Crystal record: YSc4AlN6 (P-3m1)

YSc4AlN6 was built from YSc4InN6 (P-3m1; itself made from ScN by substitution) by replacing In by Al.

Method
r2SCAN: meta-GGA DFT (VASP), gave the structure
HSE06: hybrid DFT (VASP), at the r2SCAN geometry
PBEsol: plane-wave DFT (VASP), relaxed for itself

Computing times, on virtual CPUs of a shared Intel Xeon server
Method | k-points | One run
r2SCAN (VASP) | 9×9×2 | 4 min on 1 CPU
PBEsol (VASP) | 9×9×2 | 2.5 min on 1 CPU
r2SCAN-L (VASP) | 9×9×2 | 2.2 min on 2 CPUs
r2SCAN0 (VASP) | 5×5×1 | 8.6 min on 6 CPUs
HSE06 (VASP) | 5×5×1 | 7.5 min on 6 CPUs
One run is the wall time to compute the 12-atom cell from scratch, at fixed geometry with those k-points, plus any analysis of its bands, orbitals and charges, which differs between methods.

The thermal expansion is from quasi-harmonic theory to first order, for the perfect crystal. Against 74 measured crystals, r2SCAN's mean coefficient was typically 10% off, and one time in ten 30% or more. PBEsol's was no worse, at 9% and 21%. The phonons were computed in supercells, with k-meshes of their own. The learned potential's expansion is only a rough guide: typically 10% off PBEsol's, and at times a third or more.

Properties
Method | Band gap (eV) | Formation energy (eV/atom) | Volume per atom (Å³) | Mean linear thermal expansion coefficient at 300 K (10⁻⁶/K)
r2SCAN | 0.43 | −1.969 | 11.45 | 8.54
HSE06 | 1.01 | n/a | n/a | n/a
PBEsol | 0.00 | −1.859 | 11.22 | 8.61

In r2SCAN the valence edge is mainly N p; the conduction edge is mainly Sc d and Y d. r2SCAN0 typically makes a semiconductor's gap 0.7 eV too wide. The hybrid r2SCAN0 in the program VASP disagrees on the band gap, giving 1.97 eV.

Stability
At 0 K, r2SCAN finds no imaginary vibration at the zone centre.

Structure
The crystal is trigonal, P-3m1 (No. 164), with a = 3.190 Å, c = 15.587 Å. Its sites are N 2d (2/3, 1/3, 0.0718), 2c (0, 0, 0.2387), 2d (1/3, 2/3, 0.4058); Sc 2d (1/3, 2/3, 0.1550), 2d (2/3, 1/3, 0.3222); Y 1b (0, 0, 1/2); Al 1a (0, 0, 0).